Sn2Ge3Pb3 (P3m1)

This crystal was derived from Sn2Ge3Si3 (P3m1; itself made from Ge by substitution) by replacing Si by Pb.

r2SCAN: meta-GGA DFT (VASP), gave the structure
PBE: plane-wave DFT (GPAW), relaxed for itself
MACE-MPA-0: machine-learned potential, relaxed for itself

Computing times, on virtual CPUs of a shared server
Method | k-points | One run
r2SCAN (VASP) | 10×10×3 | not given
r2SCAN (GPAW) | 10×10×3 | 12 min on 8 CPUs
PBE (GPAW) | 10×10×3 | 1.8 min on 4 CPUs
LAK (VASP) | 10×10×3 | not given
MACE-MPA-0 | n/a | under 1 s on 1 CPU
One run is the wall time to compute the 8-atom cell from scratch, at fixed geometry with those k-points, plus any analysis of its bands, orbitals and charges, which differs between methods.

A machine-learned potential finds that this structure, once disturbed, distorts and gains at least 101 meV per atom. The density of states is a broadened average over interpolated bands, and can be 20% or more from the value at the Fermi level itself.

Formation energy (eV/atom): r2SCAN gives 0.232, PBE gives 0.229, MACE-MPA-0 gives 0.219
Volume per atom (Å³): r2SCAN gives 32.78, PBE gives 33.96, MACE-MPA-0 gives 33.24
Bulk modulus (GPa): MACE-MPA-0 gives 32
Density of states at E_F (states/eV per atom): r2SCAN gives 0.19, PBE gives 0.29

It has no band gap in r2SCAN. With 13×13×4 k-points in place of 10×10×3, r2SCAN gives a density of states at E_F of 0.23 states/eV per atom.

At 0 K, local-orbital PBE in the program CP2K finds no imaginary vibration at the zone centre. In r2SCAN it is unstable against its elements.

data_Sn2Ge3Pb3
_symmetry_space_group_name_H-M 'P3m1'
_symmetry_Int_Tables_number 156
_cell_length_a 4.505
_cell_length_b 4.505
_cell_length_c 14.922
_cell_angle_alpha 90
_cell_angle_beta 90
_cell_angle_gamma 120
loop_
_atom_site_label
_atom_site_fract_x
_atom_site_fract_y
_atom_site_fract_z
Pb1 0.3333 0.6667 0.5852
Pb2 0.3333 0.6667 0.9035
Pb3 0.3333 0.6667 0.1011
Ge1 0.3333 0.6667 0.4011
Ge2 0.6667 0.3333 0.3591
Ge3 0 0 0.6464
Sn1 0 0 0.8248
Sn2 0.6667 0.3333 0.1788